Relaxed structures: MgWO4

In MgWO4, one W atom in 4 was replaced by Zn or Re. All runs used one cell of 24 atoms, in which the atoms and the lattice relaxed.

Zn substituting for W in MgWO4 (P2/c), 1 in 4, spin-polarized, relaxed in HSE06:
24
Lattice="-4.5715 0 -5.0544 4.7263 0 -5.0495 4.6489 -5.714 0.0025" pbc="T T T"
W 2.361 -3.876 -8.767
Mg 0.135 -0.875 -8.841
O 3.638 -4.963 -8.072
O 3.435 -2.24 -7.817
O 1.394 -3.47 -7.216
O 1.22 -0.696 -7.064
Mg 4.768 -4.732 -6.32
W 2.421 -1.79 -6.314
O 3.622 -0.696 -5.564
O -0.92 -0.645 -5.544
O 3.449 -3.47 -5.411
O -1.231 -3.445 -5.225
O 1.407 -2.24 -4.81
O 1.205 -4.963 -4.555
O 6.069 -2.341 -4.62
O 5.863 -5.045 -4.502
W 2.482 -3.876 -3.861
Mg 0.058 -1.069 -3.789
O 3.551 -5.045 -3.072
O 3.345 -2.341 -2.953
O 1.347 -3.445 -2.353
O 1.036 -0.645 -2.034
Mg 4.646 -4.732 -1.253
Zn 2.344 -1.926 -1.262

Zn substituting for W in MgWO4 (P2/c), 1 in 4, spin-polarized, relaxed in PBEsol:
24
Lattice="-4.5844 0 -5.02 4.7016 0 -4.9805 4.643 -5.6778 0.0197" pbc="T T T"
W 2.358 -3.829 -8.767
Mg 0.103 -0.898 -8.75
O 3.596 -4.933 -8.009
O 3.413 -2.228 -7.77
O 1.38 -3.431 -7.161
O 1.163 -0.692 -6.956
Mg 4.688 -4.701 -6.255
W 2.395 -1.81 -6.24
O -1.005 -0.686 -5.505
O 3.627 -0.692 -5.525
O -1.235 -3.457 -5.281
O 3.409 -3.431 -5.32
O 1.376 -2.228 -4.711
O 5.797 -5.009 -4.468
O 1.193 -4.933 -4.472
O 6.016 -2.242 -4.524
Mg 0.044 -1.029 -3.75
W 2.432 -3.829 -3.714
O 3.577 -5.009 -2.993
O 3.358 -2.242 -2.937
O 1.322 -3.457 -2.219
O 1.093 -0.686 -1.996
Mg 4.686 -4.701 -1.206
Zn 2.336 -1.977 -1.24

Zn substituting for W in MgWO4 (P2/c), 1 in 4, spin-polarized, relaxed in r2SCAN:
24
Lattice="-4.5818 0 -5.0155 4.7152 0 -4.991 4.6485 -5.6817 0.0123" pbc="T T T"
Mg 0.117 -0.893 -8.756
W 2.34 -3.834 -8.743
O 3.606 -4.93 -8.018
O 3.426 -2.219 -7.765
O 1.384 -3.447 -7.158
O 1.186 -0.681 -6.979
Mg 4.722 -4.698 -6.275
W 2.408 -1.779 -6.248
O -0.994 -0.681 -5.516
O 3.629 -0.681 -5.516
O -1.235 -3.45 -5.262
O 3.431 -3.447 -5.338
O 1.389 -2.219 -4.731
O 6.014 -2.271 -4.556
O 5.816 -5.02 -4.476
O 1.209 -4.93 -4.477
W 2.476 -3.834 -3.753
Mg 0.05 -1.039 -3.752
O 3.581 -5.02 -3.004
O 3.383 -2.271 -2.924
O 1.335 -3.45 -2.243
O 1.094 -0.681 -1.989
Mg 4.675 -4.698 -1.205
Zn 2.341 -2.007 -1.245

Zn substituting for W in MgWO4 (P2/c), 1 in 4, spin-polarized, relaxed in r2SCAN+D3(BJ):
24
Lattice="-4.5655 0 -5.0012 4.6939 0 -4.9727 4.6297 -5.6617 0.0143" pbc="T T T"
W 2.326 -3.823 -8.717
Mg 0.112 -0.889 -8.727
O 3.588 -4.918 -7.989
O 3.413 -2.213 -7.742
O 1.371 -3.432 -7.134
O 1.175 -0.674 -6.957
Mg 4.699 -4.681 -6.254
W 2.395 -1.773 -6.227
O -0.998 -0.678 -5.497
O 3.615 -0.674 -5.496
O -1.229 -3.435 -5.25
O 3.419 -3.432 -5.319
O 1.377 -2.213 -4.711
O 5.787 -5.009 -4.464
O 1.202 -4.918 -4.464
O 5.982 -2.259 -4.539
W 2.464 -3.823 -3.736
Mg 0.048 -1.034 -3.74
O 3.568 -5.009 -2.988
O 3.373 -2.259 -2.912
O 1.326 -3.435 -2.23
O 1.095 -0.678 -1.983
Mg 4.656 -4.681 -1.198
Zn 2.331 -2.001 -1.24

Re substituting for W in MgWO4 (P2/c), 1 in 4, spin-polarized, relaxed in HSE06:
24
Lattice="-4.6141 0 -4.907 4.7759 0 -4.9084 4.695 -5.6828 -0.0007" pbc="T T T"
W 2.485 -3.877 -8.585
Mg 0.142 -0.98 -8.588
O 3.682 -4.975 -7.866
O 3.472 -2.23 -7.668
O 1.456 -3.445 -7.058
O 1.26 -0.701 -6.875
Mg 4.79 -4.7 -6.138
W 2.449 -1.8 -6.135
O -1.043 -0.698 -5.449
O 3.637 -0.701 -5.395
O -1.252 -3.432 -5.2
O 3.441 -3.445 -5.212
O 1.425 -2.23 -4.602
O 6.091 -2.248 -4.628
O 1.215 -4.975 -4.404
O 5.909 -4.983 -4.413
W 2.412 -3.877 -3.685
Mg 0.061 -0.996 -3.681
O 3.602 -4.983 -2.95
O 3.421 -2.248 -2.735
O 1.374 -3.432 -2.162
O 1.165 -0.698 -1.913
Mg 4.721 -4.7 -1.225
Re 2.368 -1.839 -1.227

Re substituting for W in MgWO4 (P2/c), 1 in 4, spin-polarized, relaxed in PBEsol:
24
Lattice="-4.6138 0 -4.9216 4.7735 0 -4.921 4.6937 -5.6747 0.0003" pbc="T T T"
W 2.474 -3.869 -8.602
Mg 0.14 -0.968 -8.612
O 3.688 -4.976 -7.887
O 3.477 -2.231 -7.69
O 1.443 -3.44 -7.068
O 1.25 -0.687 -6.896
Mg 4.796 -4.697 -6.159
W 2.447 -1.798 -6.151
O -1.041 -0.692 -5.467
O 3.643 -0.687 -5.407
O -1.258 -3.422 -5.224
O 3.45 -3.44 -5.235
O 1.416 -2.231 -4.613
O 6.088 -2.244 -4.623
O 1.205 -4.976 -4.416
O 5.894 -4.991 -4.424
W 2.419 -3.869 -3.701
Mg 0.06 -0.986 -3.691
O 3.613 -4.991 -2.958
O 3.419 -2.244 -2.758
O 1.378 -3.422 -2.158
O 1.16 -0.692 -1.915
Mg 4.711 -4.697 -1.222
Re 2.367 -1.847 -1.23

Re substituting for W in MgWO4 (P2/c), 1 in 4, spin-polarized, relaxed in r2SCAN:
24
Lattice="-4.6142 0 -4.9204 4.7614 0 -4.9081 4.6878 -5.6863 0.0061" pbc="T T T"
W 2.469 -3.886 -8.59
Mg 0.129 -0.971 -8.6
O 3.67 -4.99 -7.864
O 3.463 -2.23 -7.677
O 1.434 -3.449 -7.061
O 1.244 -0.691 -6.888
Mg 4.776 -4.71 -6.139
W 2.436 -1.796 -6.14
O -1.046 -0.687 -5.45
O 3.628 -0.691 -5.391
O -1.251 -3.437 -5.211
O 3.438 -3.449 -5.218
O 1.409 -2.23 -4.603
O 6.066 -2.247 -4.622
O 1.202 -4.99 -4.416
O 5.889 -4.996 -4.415
W 2.403 -3.886 -3.689
Mg 0.055 -0.985 -3.686
O 3.597 -4.996 -2.944
O 3.42 -2.247 -2.737
O 1.361 -3.437 -2.161
O 1.156 -0.687 -1.921
Mg 4.71 -4.71 -1.221
Re 2.362 -1.838 -1.226

Re substituting for W in MgWO4 (P2/c), 1 in 4, spin-polarized, relaxed in r2SCAN+D3(BJ):
24
Lattice="-4.6004 0 -4.9089 4.7429 0 -4.8926 4.6716 -5.667 0.0081" pbc="T T T"
W 2.457 -3.875 -8.565
Mg 0.125 -0.967 -8.576
O 3.655 -4.979 -7.837
O 3.452 -2.224 -7.656
O 1.422 -3.435 -7.039
O 1.235 -0.682 -6.871
Mg 4.758 -4.694 -6.12
W 2.425 -1.787 -6.122
O -1.044 -0.68 -5.432
O 3.615 -0.682 -5.373
O -1.244 -3.424 -5.198
O 3.428 -3.435 -5.204
O 1.398 -2.224 -4.587
O 6.038 -2.242 -4.606
O 1.195 -4.979 -4.407
O 5.866 -4.985 -4.403
W 2.393 -3.875 -3.679
Mg 0.053 -0.98 -3.676
O 3.584 -4.985 -2.932
O 3.412 -2.242 -2.729
O 1.351 -3.424 -2.153
O 1.151 -0.68 -1.919
Mg 4.692 -4.694 -1.215
Re 2.354 -1.83 -1.221
